Relaxed structures: Sr2Zn2In2Cd3Ga

In Sr2Zn2In2Cd3Ga, every Cd atom was replaced by Al, Sn or Pb. Each began in the structure of Sr2Zn2In2Cd3Ga, and the atoms and the lattice relaxed within its symmetry.

Sr2Zn2In2Cd3Ga (C2), relaxed in N12 (VASP):
{"group": "C2", "cell": {"a": 6.382, "b": 11.833, "c": 6.369, "beta": 90.49}, "sites": [["Cd", "2b", 0, 0.5058, 0.5], ["Cd", "4c", 0.235, 0.8549, 0.2376], ["Ga", "2a", 0, 0.0127, 0], ["In", "2a", 0, 0.505, 0], ["In", "2b", 0, 0.0056, 0.5], ["Sr", "4c", 0.2449, 0.2441, 0.2526], ["Zn", "4c", 0.2412, 0.135, 0.759]]}

Sr2Zn2In2Cd3Ga (C2), relaxed in r2SCAN+rVV10 (our DFT code):
{"group": "C2", "cell": {"a": 6.403, "b": 11.704, "c": 6.403, "beta": 90.18}, "sites": [["Cd", "2b", 0, 0.5066, 0.5], ["Cd", "4c", 0.238, 0.856, 0.2407], ["Ga", "2a", 0, 0.0099, 0], ["In", "2a", 0, 0.5054, 0], ["In", "2b", 0, 0.006, 0.5], ["Sr", "4c", 0.2463, 0.2452, 0.2509], ["Zn", "4c", 0.2396, 0.1333, 0.7603]]}

Sr2Zn2In2Cd3Ga (C2), relaxed in HSE06 (our DFT code):
{"group": "C2", "cell": {"a": 6.487, "b": 11.932, "c": 6.479, "beta": 90.23}, "sites": [["Cd", "2b", 0, 0.5059, 0.5], ["Cd", "4c", 0.2359, 0.8564, 0.2395], ["Ga", "2a", 0, 0.01, 0], ["In", "2a", 0, 0.5049, 0], ["In", "2b", 0, 0.006, 0.5], ["Sr", "4c", 0.2452, 0.2444, 0.2507], ["Zn", "4c", 0.2395, 0.1343, 0.7606]]}

Sr2Zn2In2Cd3Ga (C2), relaxed in rev-vdW-DF2 (CP2K):
{"group": "C2", "cell": {"a": 6.482, "b": 11.887, "c": 6.488, "beta": 90.26}, "sites": [["Cd", "2b", 0, 0.5066, 0.5], ["Cd", "4c", 0.2378, 0.8555, 0.2403], ["Ga", "2a", 0, 0.0103, 0], ["In", "2a", 0, 0.5054, 0], ["In", "2b", 0, 0.0054, 0.5], ["Sr", "4c", 0.2459, 0.2445, 0.2508], ["Zn", "4c", 0.2396, 0.1346, 0.7586]]}

Sr2Zn2In2Al3Ga (C2), relaxed in PBEsol (our DFT code):
{"group": "C2", "cell": {"a": 6.227, "b": 11.362, "c": 6.227, "beta": 90.27}, "sites": [["Al", "2a", 0, 0.0022, 0], ["Al", "4c", 0.248, 0.3581, 0.7483], ["Ga", "2b", 0, 0.5022, 0.5], ["In", "2a", 0, 0.5022, 0], ["In", "2b", 0, 0.0019, 0.5], ["Sr", "4c", 0.2484, 0.7476, 0.7494], ["Zn", "4c", 0.2492, 0.1386, 0.7498]]}

Sr2Zn2In2Al3Ga (C2), relaxed in N12 (VASP):
{"group": "C2", "cell": {"a": 6.14, "b": 11.515, "c": 6.136, "beta": 90.41}, "sites": [["Al", "2b", 0, 0.5, 0.5], ["Al", "4c", 0.2482, 0.8571, 0.2485], ["Ga", "2a", 0, 0.0014, 0], ["In", "2a", 0, 0.5012, 0], ["In", "2b", 0, 0.0014, 0.5], ["Sr", "4c", 0.2488, 0.2484, 0.2496], ["Zn", "4c", 0.2484, 0.641, 0.251]]}

Sr2Zn2In2Al3Ga (C2), relaxed in r2SCAN+rVV10 (our DFT code):
{"group": "C2", "cell": {"a": 6.216, "b": 11.512, "c": 6.212, "beta": 90.41}, "sites": [["Al", "2a", 0, 0.002, 0], ["Al", "4c", 0.2477, 0.3583, 0.7482], ["Ga", "2b", 0, 0.5022, 0.5], ["In", "2a", 0, 0.5022, 0], ["In", "2b", 0, 0.0017, 0.5], ["Sr", "4c", 0.248, 0.7463, 0.7492], ["Zn", "4c", 0.2485, 0.1399, 0.7502]]}

Sr2Zn2In2Al3Ga (C2), relaxed in HSE06 (our DFT code):
{"group": "C2", "cell": {"a": 6.255, "b": 11.668, "c": 6.25, "beta": 90.45}, "sites": [["Al", "2b", 0, 0.5006, 0.5], ["Al", "4c", 0.2484, 0.8588, 0.2487], ["Ga", "2a", 0, 0.0011, 0], ["In", "2a", 0, 0.501, 0], ["In", "2b", 0, 0.0014, 0.5], ["Sr", "4c", 0.2485, 0.2471, 0.2493], ["Zn", "4c", 0.2485, 0.6405, 0.2504]]}

Sr2Zn2In2Al3Ga (C2), relaxed in rev-vdW-DF2 (CP2K):
{"group": "C2", "cell": {"a": 6.351, "b": 11.457, "c": 6.353, "beta": 90.61}, "sites": [["Al", "2b", 0, 0.5001, 0.5], ["Al", "4c", 0.2471, 0.8596, 0.2485], ["Ga", "2a", 0, 0.0038, 0], ["In", "2a", 0, 0.5006, 0], ["In", "2b", 0, 0.0017, 0.5], ["Sr", "4c", 0.2472, 0.246, 0.2486], ["Zn", "4c", 0.2444, 0.6398, 0.2538]]}

Sr2Zn2In2GaSn3 (C2), relaxed in PBEsol (our DFT code):
{"group": "C2", "cell": {"a": 6.717, "b": 11.212, "c": 6.739, "beta": 94.3}, "sites": [["Ga", "2a", 0, 0.0011, 0], ["In", "2a", 0, 0.4824, 0], ["In", "2b", 0, 0.9836, 0.5], ["Sn", "2b", 0, 0.498, 0.5], ["Sn", "4c", 0.2388, 0.1464, 0.7606], ["Sr", "4c", 0.2447, 0.7437, 0.7495], ["Zn", "4c", 0.2345, 0.8788, 0.2361]]}

Sr2Zn2In2GaSn3 (C2), relaxed in N12 (VASP):
{"group": "C2", "cell": {"a": 6.713, "b": 11.267, "c": 6.719, "beta": 95.21}, "sites": [["Ga", "2b", 0, 0.5067, 0.5], ["In", "2a", 0, 0.4829, 0], ["In", "2b", 0, 0.98, 0.5], ["Sn", "2a", 0, 0.9973, 0], ["Sn", "4c", 0.2417, 0.6476, 0.2593], ["Sr", "4c", 0.2461, 0.2418, 0.2484], ["Zn", "4c", 0.2301, 0.3787, 0.7334]]}

Sr2Zn2In2GaSn3 (C2), relaxed in r2SCAN+rVV10 (our DFT code):
{"group": "C2", "cell": {"a": 6.742, "b": 11.233, "c": 6.762, "beta": 94.67}, "sites": [["Ga", "2a", 0, 0.0008, 0], ["In", "2a", 0, 0.4827, 0], ["In", "2b", 0, 0.9834, 0.5], ["Sn", "2b", 0, 0.4989, 0.5], ["Sn", "4c", 0.2385, 0.1458, 0.7607], ["Sr", "4c", 0.245, 0.744, 0.7495], ["Zn", "4c", 0.2357, 0.8788, 0.2367]]}

Sr2Zn2In2GaSn3 (C2), relaxed in HSE06 (our DFT code):
{"group": "C2", "cell": {"a": 6.801, "b": 11.379, "c": 6.828, "beta": 94.78}, "sites": [["Ga", "2b", 0, 0.5015, 0.5], ["In", "2a", 0, 0.4846, 0], ["In", "2b", 0, 0.9837, 0.5], ["Sn", "2a", 0, 0.001, 0], ["Sn", "4c", 0.2386, 0.6447, 0.2609], ["Sr", "4c", 0.2456, 0.2442, 0.2491], ["Zn", "4c", 0.237, 0.3773, 0.7382]]}

Sr2Zn2In2GaSn3 (C2), relaxed in rev-vdW-DF2 (CP2K):
{"group": "C2", "cell": {"a": 6.912, "b": 11.477, "c": 6.906, "beta": 97.27}, "sites": [["Ga", "2b", 0, 0.5075, 0.5], ["In", "2a", 0, 0.4779, 0], ["In", "2b", 0, 0.9772, 0.5], ["Sn", "2a", 0, 0.0013, 0], ["Sn", "4c", 0.2392, 0.6466, 0.2604], ["Sr", "4c", 0.2459, 0.2432, 0.2502], ["Zn", "4c", 0.2303, 0.3798, 0.7315]]}

Sr2Zn2In2GaPb3 (C2), relaxed in PBEsol (our DFT code):
{"group": "C2", "cell": {"a": 6.853, "b": 11.424, "c": 6.881, "beta": 96.0}, "sites": [["Ga", "2b", 0, 0.5041, 0.5], ["In", "2a", 0, 0.475, 0], ["In", "2b", 0, 0.9778, 0.5], ["Pb", "2a", 0, 0.9978, 0], ["Pb", "4c", 0.2327, 0.6483, 0.2601], ["Sr", "4c", 0.2406, 0.2428, 0.2541], ["Zn", "4c", 0.228, 0.3831, 0.7277]]}

Sr2Zn2In2GaPb3 (C2), relaxed in N12 (VASP) (doubtful: this method may have relaxed the cell to another structure than the given one):
{"group": "C2", "cell": {"a": 6.787, "b": 11.597, "c": 6.894, "beta": 94.35}, "sites": [["Ga", "2a", 0, 0.0238, 0], ["In", "2a", 0, 0.493, 0], ["In", "2b", 0, 0.9586, 0.5], ["Pb", "2b", 0, 0.4734, 0.5], ["Pb", "4c", 0.2286, 0.1541, 0.72], ["Sr", "4c", 0.237, 0.7394, 0.779], ["Zn", "4c", 0.2114, 0.8836, 0.197]]}

Sr2Zn2In2GaPb3 (C2), relaxed in r2SCAN+rVV10 (our DFT code):
{"group": "C2", "cell": {"a": 6.863, "b": 11.466, "c": 6.881, "beta": 96.4}, "sites": [["Ga", "2a", 0, 0.0015, 0], ["In", "2a", 0, 0.4778, 0], ["In", "2b", 0, 0.9767, 0.5], ["Pb", "2b", 0, 0.5002, 0.5], ["Pb", "4c", 0.2316, 0.1479, 0.7636], ["Sr", "4c", 0.2413, 0.7432, 0.7512], ["Zn", "4c", 0.2302, 0.8823, 0.2302]]}

Sr2Zn2In2GaPb3 (C2), relaxed in HSE06 (our DFT code):
{"group": "C2", "cell": {"a": 6.936, "b": 11.653, "c": 6.943, "beta": 96.88}, "sites": [["Ga", "2b", 0, 0.5019, 0.5], ["In", "2a", 0, 0.478, 0], ["In", "2b", 0, 0.9786, 0.5], ["Pb", "2a", 0, 0.0032, 0], ["Pb", "4c", 0.2319, 0.6461, 0.265], ["Sr", "4c", 0.2427, 0.2445, 0.2499], ["Zn", "4c", 0.2322, 0.38, 0.7323]]}

Sr2Zn2In2GaPb3 (C2), relaxed in rev-vdW-DF2 (CP2K):
{"group": "C2", "cell": {"a": 7.046, "b": 11.584, "c": 7.121, "beta": 96.61}, "sites": [["Ga", "2a", 0, 0.0132, 0], ["In", "2a", 0, 0.4798, 0], ["In", "2b", 0, 0.9651, 0.5], ["Pb", "2b", 0, 0.4916, 0.5], ["Pb", "4c", 0.2309, 0.1488, 0.7456], ["Sr", "4c", 0.2373, 0.7414, 0.7687], ["Zn", "4c", 0.2221, 0.8864, 0.2163]]}

Sr2Zn2In2Al3Ga (C2), held on the lattice of Sr2Zn2In2Cd3Ga, relaxed in r2SCAN (our DFT code):
{"group": "C2", "cell": {"a": 6.446, "b": 11.763, "c": 6.447, "beta": 90.18}, "sites": [["Al", "2a", 0, 0.0008, 0], ["Al", "4c", 0.248, 0.3608, 0.7486], ["Ga", "2b", 0, 0.5012, 0.5], ["In", "2a", 0, 0.5025, 0], ["In", "2b", 0, 0.002, 0.5], ["Sr", "4c", 0.248, 0.7453, 0.7489], ["Zn", "4c", 0.2473, 0.1392, 0.7514]]}

Sr2Zn2In2Al3Ga (C2), held on the lattice of Sr2Zn2In2Cd3Ga, relaxed in PBEsol (our DFT code):
{"group": "C2", "cell": {"a": 6.371, "b": 11.689, "c": 6.374, "beta": 90.26}, "sites": [["Al", "2b", 0, 0.5015, 0.5], ["Al", "4c", 0.2479, 0.8595, 0.2484], ["Ga", "2a", 0, 0.002, 0], ["In", "2a", 0, 0.502, 0], ["In", "2b", 0, 0.0024, 0.5], ["Sr", "4c", 0.2481, 0.2462, 0.2494], ["Zn", "4c", 0.248, 0.6389, 0.2508]]}

Sr2Zn2In2Al3Ga (C2), held on the lattice of Sr2Zn2In2Cd3Ga, relaxed in N12 (VASP):
{"group": "C2", "cell": {"a": 6.382, "b": 11.833, "c": 6.37, "beta": 90.5}, "sites": [["Al", "2a", 0, 0.9985, 0], ["Al", "4c", 0.2491, 0.3589, 0.7491], ["Ga", "2b", 0, 0.5003, 0.5], ["In", "2a", 0, 0.501, 0], ["In", "2b", 0, 0.001, 0.5], ["Sr", "4c", 0.2492, 0.7485, 0.7501], ["Zn", "4c", 0.2473, 0.1407, 0.7527]]}

Sr2Zn2In2Al3Ga (C2), held on the lattice of Sr2Zn2In2Cd3Ga, relaxed in r2SCAN+rVV10 (our DFT code):
{"group": "C2", "cell": {"a": 6.403, "b": 11.705, "c": 6.403, "beta": 90.22}, "sites": [["Al", "2b", 0, 0.5011, 0.5], ["Al", "4c", 0.2479, 0.8602, 0.2484], ["Ga", "2a", 0, 0.0016, 0], ["In", "2a", 0, 0.502, 0], ["In", "2b", 0, 0.0025, 0.5], ["Sr", "4c", 0.248, 0.2455, 0.249], ["Zn", "4c", 0.2478, 0.6391, 0.2509]]}

Sr2Zn2In2Al3Ga (C2), held on the lattice of Sr2Zn2In2Cd3Ga, relaxed in HSE06 (our DFT code):
{"group": "C2", "cell": {"a": 6.487, "b": 11.932, "c": 6.479, "beta": 90.26}, "sites": [["Al", "2b", 0, 0.4993, 0.5], ["Al", "4c", 0.2484, 0.8612, 0.249], ["Ga", "2a", 0, 0.0004, 0], ["In", "2a", 0, 0.5011, 0], ["In", "2b", 0, 0.0016, 0.5], ["Sr", "4c", 0.2484, 0.2458, 0.2492], ["Zn", "4c", 0.2472, 0.6404, 0.2517]]}

Sr2Zn2In2Al3Ga (C2), held on the lattice of Sr2Zn2In2Cd3Ga, relaxed in rev-vdW-DF2 (CP2K):
{"group": "C2", "cell": {"a": 6.48, "b": 11.887, "c": 6.486, "beta": 90.31}, "sites": [["Al", "2b", 0, 0.4991, 0.5], ["Al", "4c", 0.2476, 0.8609, 0.2492], ["Ga", "2a", 0, 0.0027, 0], ["In", "2a", 0, 0.5011, 0], ["In", "2b", 0, 0.0019, 0.5], ["Sr", "4c", 0.2472, 0.2447, 0.2483], ["Zn", "4c", 0.2437, 0.6405, 0.2554]]}
